Relaxed structures: As2S3

In As2S3, one As atom in 12 (6-fold site) was replaced by C, Si or Se. All runs used one cell of 30 atoms, in which the atoms and the lattice relaxed.

As2S3 (C2/m), relaxed in r2SCAN+D3(BJ) (our DFT code):
{"group": "C2/m", "cell": {"a": 13.382, "b": 3.552, "c": 9.185, "beta": 95.64}, "sites": [["As", "4i", 0.1125, 0.5, 0.4295], ["As", "4i", 0.2035, 0, 0.1335], ["S", "4i", 0.0321, 0, 0.2945], ["S", "4i", 0.1392, 0.5, 0.9536], ["S", "4i", 0.238, 0, 0.669]]}

As2S3 (C2/m), relaxed in LDA (CP2K):
{"group": "C2/m", "cell": {"a": 12.618, "b": 3.547, "c": 8.81, "beta": 96.02}, "sites": [["As", "4i", 0.1156, 0.5, 0.448], ["As", "4i", 0.1993, 0, 0.1386], ["S", "4i", 0.0338, 0, 0.2918], ["S", "4i", 0.1279, 0.5, 0.9656], ["S", "4i", 0.2246, 0, 0.6575]]}

C substituting for As (6-fold site) in As2S3 (C2/m), 1 in 12, relaxed in r2SCAN+D3(BJ) (our DFT code):
30
Lattice="6.5373 -5.3826 -0.1404 -6.5373 -5.3826 0.1404 0.852 0 -9.2703" pbc="T T T"
C -3.113 -5.383 -9.036
S -0.932 -8.779 -8.864
S -1.391 -5.383 -8.926
S -0.932 -1.986 -8.864
As 3.508 -7.464 -7.946
As 3.508 -3.301 -7.946
S 1.081 -7.132 -6.503
S 1.081 -3.634 -6.503
S -5.482 -5.383 -6.389
S -2.456 -7.144 -6.13
S -2.456 -3.621 -6.13
S 4.199 -5.383 -5.988
As 2.028 -9.027 -5.307
As 2.028 -1.738 -5.307
As 1.942 -5.383 -5.241
As -1.286 -9.114 -4.151
As -1.286 -1.652 -4.151
As -0.93 -5.383 -3.701
S -3.11 -5.383 -3.222
S 3.315 -7.115 -3.13
S 6.348 -5.383 -3.128
S 3.315 -3.65 -3.13
S -0.291 -7.186 -2.363
S -0.291 -3.579 -2.363
As -2.399 -7.294 -1.335
As 3.858 -5.383 -1.264
As -2.399 -3.471 -1.335
S 1.858 -5.383 -0.423
S 1.732 -9.291 -0.14
S 1.732 -1.474 -0.14

C substituting for As (6-fold site) in As2S3 (C2/m), 1 in 12, relaxed in rVV10 (our DFT code):
30
Lattice="6.5058 -5.5201 -0.2075 -6.5058 -5.5201 0.2075 0.9403 0 -9.3983" pbc="T T T"
C -3.024 -5.52 -9.158
S -0.779 -9.049 -8.963
S -1.295 -5.52 -8.972
S -0.779 -1.991 -8.963
As 3.551 -7.618 -8.071
As 3.551 -3.423 -8.071
S 1.111 -7.318 -6.67
S 1.111 -3.722 -6.67
S -5.427 -5.52 -6.451
S -2.335 -7.326 -6.145
S 4.238 -5.52 -6.133
S -2.335 -3.715 -6.145
As 2.065 -9.274 -5.401
As 1.954 -5.52 -5.368
As 2.065 -1.766 -5.401
As -1.214 -9.333 -4.156
As -1.214 -1.707 -4.156
As -0.912 -5.52 -3.786
S 3.284 -7.31 -3.209
S -3.121 -5.52 -3.206
S 6.385 -5.52 -3.159
S 3.284 -3.73 -3.209
S -0.212 -7.367 -2.423
S -0.212 -3.673 -2.423
As -2.355 -7.496 -1.312
As 3.88 -5.52 -1.265
As -2.355 -3.544 -1.312
S 1.819 -5.52 -0.367
S 1.687 -9.557 -0.205
S 1.687 -1.483 -0.205

C substituting for As (6-fold site) in As2S3 (C2/m), 1 in 12, relaxed in LDA (CP2K):
30
Lattice="6.1923 -5.3254 -0.1465 -6.1923 -5.3254 0.1465 0.8239 0 -8.8906" pbc="T T T"
S -0.739 -8.865 -8.559
C -2.907 -5.325 -8.63
S -0.739 -1.786 -8.559
S -1.204 -5.325 -8.456
As 3.229 -7.121 -7.62
As 3.229 -3.529 -7.62
S 1.002 -7.106 -6.324
S 1.002 -3.544 -6.324
S -5.191 -5.325 -6.092
S 3.968 -5.325 -5.87
S -2.186 -7.087 -5.655
S -2.186 -3.563 -5.655
As 1.817 -5.325 -4.975
As 1.88 -8.942 -4.921
As 1.88 -1.708 -4.921
As -1.066 -8.874 -3.959
As -1.15 -5.325 -4.026
As -1.066 -1.777 -3.959
S 3.051 -7.077 -3.058
S 3.051 -3.574 -3.058
S -3.176 -5.325 -2.977
S 6.001 -5.325 -2.666
S -0.187 -7.128 -2.528
S -0.187 -3.522 -2.528
As -2.259 -7.236 -1.269
As 3.884 -5.325 -1.322
As -2.259 -3.415 -1.269
S 1.648 -9.177 -0.202
S 1.574 -5.325 -0.154
S 1.648 -1.474 -0.202

Si substituting for As (6-fold site) in As2S3 (C2/m), 1 in 12, relaxed in r2SCAN+D3(BJ) (our DFT code):
30
Lattice="6.6231 -5.3983 -0.0172 -6.6231 -5.3983 0.0172 0.6955 0 -9.0467" pbc="T T T"
S -1.166 -9.012 -8.7
S -1.166 -1.785 -8.7
S -1.253 -5.398 -8.613
As 3.307 -7.188 -7.833
Si -3.355 -5.398 -7.758
As 3.307 -3.609 -7.833
S -5.465 -5.398 -6.663
S 0.942 -7.182 -6.375
S 0.942 -3.614 -6.375
S -2.716 -7.046 -6.196
S -2.716 -3.75 -6.196
S 3.966 -5.398 -6.07
As 1.84 -8.987 -5.254
As 1.84 -1.81 -5.254
As 1.891 -5.398 -5.142
As -1.171 -8.974 -3.843
As -1.085 -5.398 -3.787
As -1.171 -1.823 -3.843
S 3.344 -7.234 -3.034
S -3.202 -5.398 -2.977
S 3.344 -3.563 -3.034
S 6.374 -5.398 -2.711
S -0.232 -7.229 -2.569
S -0.232 -3.568 -2.569
As -2.616 -7.15 -1.183
As 3.984 -5.398 -1.245
As -2.616 -3.647 -1.183
S 1.826 -5.398 -0.369
S 1.844 -9.183 -0.195
S 1.844 -1.614 -0.195

Si substituting for As (6-fold site) in As2S3 (C2/m), 1 in 12, relaxed in rVV10 (our DFT code):
30
Lattice="6.58 -5.5219 -0.1125 -6.58 -5.5219 0.1125 0.8209 0 -9.1886" pbc="T T T"
S -0.997 -9.221 -8.831
S -0.997 -1.822 -8.831
S -1.086 -5.522 -8.702
As 3.357 -7.369 -7.986
As 3.357 -3.674 -7.986
Si -3.235 -5.522 -7.815
S -5.361 -5.522 -6.685
S 1.024 -7.366 -6.48
S 1.024 -3.678 -6.48
S -2.533 -7.198 -6.227
S 4.104 -5.522 -6.197
S -2.533 -3.846 -6.227
As 1.955 -9.212 -5.305
As 1.955 -1.832 -5.305
As 2.005 -5.522 -5.202
As -1.12 -9.169 -3.93
As -1.12 -1.875 -3.93
As -1.028 -5.522 -3.836
S 3.301 -7.423 -3.21
S 3.301 -3.621 -3.21
S -3.199 -5.522 -3.026
S 6.385 -5.522 -2.857
S -0.168 -7.389 -2.577
S -0.168 -3.655 -2.577
As 3.974 -5.522 -1.289
As -2.59 -7.315 -1.151
As -2.59 -3.729 -1.151
S 1.748 -5.522 -0.384
S 1.773 -9.4 -0.222
S 1.773 -1.644 -0.222

Si substituting for As (6-fold site) in As2S3 (C2/m), 1 in 12, relaxed in LDA (CP2K):
30
Lattice="6.2898 -5.3178 -0.1099 -6.2898 -5.3178 0.1099 0.788 0 -8.7209" pbc="T T T"
S -0.87 -8.872 -8.425
S -0.87 -1.764 -8.425
S -0.994 -5.318 -8.253
As 3.158 -7.099 -7.53
As 3.158 -3.537 -7.53
Si -3.107 -5.318 -7.372
S -5.142 -5.318 -6.259
S 1.002 -7.09 -6.17
S 1.002 -3.546 -6.17
S -2.337 -6.965 -5.842
S 4.014 -5.318 -5.827
S -2.337 -3.671 -5.842
As 1.895 -8.873 -4.847
As 1.923 -5.318 -4.798
As 1.895 -1.763 -4.847
As -1.066 -8.842 -3.899
As -1.066 -1.793 -3.899
As -1.029 -5.318 -3.826
S 3.09 -7.139 -3.092
S 3.09 -3.497 -3.092
S -3.168 -5.318 -2.95
S 6.078 -5.318 -2.707
S -0.177 -7.096 -2.492
S -0.177 -3.539 -2.492
As 3.834 -5.318 -1.26
As -2.435 -7.073 -1.128
As -2.435 -3.563 -1.128
S 1.592 -5.318 -0.318
S 1.65 -9.027 -0.195
S 1.65 -1.609 -0.195

Se substituting for As (6-fold site) in As2S3 (C2/m), 1 in 12, relaxed in r2SCAN+D3(BJ) (our DFT code):
30
Lattice="6.6564 -5.4263 -0.0423 -6.6564 -5.4263 0.0423 0.7315 0 -9.1569" pbc="T T T"
S -1.134 -9.092 -8.766
S -1.134 -1.76 -8.766
S -1.127 -5.426 -8.671
As 3.335 -7.213 -7.926
Se -3.178 -5.426 -7.947
As 3.335 -3.64 -7.926
S 0.935 -7.25 -6.522
S -5.696 -5.426 -6.486
S 0.935 -3.603 -6.522
S -2.709 -7.224 -6.114
S 3.925 -5.426 -6.132
S -2.709 -3.628 -6.114
As 1.84 -9.062 -5.309
As 1.807 -5.426 -5.316
As 1.84 -1.791 -5.309
As -1.136 -9.048 -3.863
As -1.129 -5.426 -3.874
As -1.136 -1.805 -3.863
S 3.416 -7.303 -2.997
S -3.219 -5.426 -2.963
S 3.416 -3.549 -2.997
S -0.202 -7.249 -2.697
S 6.421 -5.426 -2.695
S -0.202 -3.603 -2.697
As -2.623 -7.301 -1.293
As -2.623 -3.552 -1.293
As 4.079 -5.426 -1.148
S 1.897 -9.019 -0.408
S 1.897 -1.833 -0.408
S 1.854 -5.426 -0.335

Se substituting for As (6-fold site) in As2S3 (C2/m), 1 in 12, relaxed in rVV10 (our DFT code):
30
Lattice="6.5683 -5.5633 -0.1414 -6.5683 -5.5633 0.1414 0.8574 0 -9.297" pbc="T T T"
S -0.908 -9.319 -8.93
S -0.908 -1.808 -8.93
S -0.925 -5.563 -8.81
As 3.393 -7.389 -8.114
As 3.393 -3.738 -8.114
Se -3.004 -5.563 -7.965
S 1.013 -7.435 -6.645
S 1.013 -3.692 -6.645
S -5.532 -5.563 -6.492
S 4.056 -5.563 -6.21
S -2.485 -7.412 -6.096
S -2.485 -3.714 -6.096
As 1.935 -9.292 -5.364
As 1.905 -5.563 -5.385
As 1.935 -1.834 -5.364
As -1.094 -9.258 -3.945
As -1.107 -5.563 -3.933
As -1.094 -1.868 -3.945
S 3.336 -7.477 -3.15
S 3.336 -3.65 -3.15
S -3.238 -5.563 -3.002
S 6.37 -5.563 -2.805
S -0.151 -7.421 -2.701
S -0.151 -3.705 -2.701
As -2.573 -7.494 -1.261
As 4.072 -5.563 -1.284
As -2.573 -3.633 -1.261
S 1.794 -9.216 -0.41
S 1.794 -1.91 -0.41
S 1.747 -5.563 -0.338

Se substituting for As (6-fold site) in As2S3 (C2/m), 1 in 12, relaxed in LDA (CP2K):
30
Lattice="6.2394 -5.3609 -0.1482 -6.2394 -5.3609 0.1482 0.8338 0 -8.7966" pbc="T T T"
S -0.766 -8.948 -8.494
S -0.787 -5.361 -8.451
S -0.766 -1.773 -8.494
As 3.199 -7.126 -7.635
As 3.199 -3.595 -7.635
Se -2.988 -5.361 -7.509
S 1.012 -7.147 -6.262
S 1.012 -3.575 -6.262
S -5.202 -5.361 -6.116
S 4.008 -5.361 -5.841
S -2.233 -7.152 -5.709
S -2.233 -3.569 -5.709
As 1.904 -8.939 -4.879
As 1.881 -5.361 -4.908
As 1.904 -1.783 -4.879
As -1.071 -8.929 -3.914
As -1.065 -5.361 -3.888
As -1.071 -1.793 -3.914
S 3.067 -7.155 -3.073
S 3.067 -3.567 -3.073
S -3.177 -5.361 -2.935
S 6.043 -5.361 -2.692
S -0.177 -7.15 -2.53
S -0.177 -3.572 -2.53
As 3.878 -5.361 -1.318
As -2.367 -7.188 -1.182
As -2.367 -3.534 -1.182
S 1.603 -8.895 -0.313
S 1.576 -5.361 -0.307
S 1.603 -1.827 -0.313
